Relaxed structures: SnPtS2Se2

In SnPtS2Se2, every Sn atom was replaced by Ti, V or Zr. Each began in the structure of SnPtS2Se2, and the atoms and the lattice relaxed within its symmetry.

TiPtS2Se2 (Pm), relaxed in PBE+D3(BJ) (VASP):
{"group": "Pm", "cell": {"a": 5.642, "b": 3.538, "c": 5.837, "beta": 91.13}, "sites": [["Pt", "1a", 0.9896, 0, 0.9747], ["S", "1a", 0.7721, 0, 0.3268], ["S", "1b", 0.724, 0.5, 0.8378], ["Se", "1a", 0.2904, 0, 0.6528], ["Se", "1b", 0.2348, 0.5, 0.163], ["Ti", "1b", 0.9891, 0.5, 0.545]]}

VPtS2Se2 (Pm), held on the lattice of SnPtS2Se2, spin-polarized, relaxed in PBE+D3(BJ) (VASP):
{"group": "Pm", "cell": {"a": 5.342, "b": 3.721, "c": 6.411, "beta": 90.99}, "sites": [["Pt", "1a", 0.0002, 0, 0.998], ["S", "1a", 0.7559, 0, 0.6644], ["S", "1b", 0.7854, 0.5, 0.1618], ["Se", "1a", 0.2457, 0, 0.3399], ["Se", "1b", 0.2494, 0.5, 0.8324], ["V", "1b", 0.9634, 0.5, 0.5034]]}
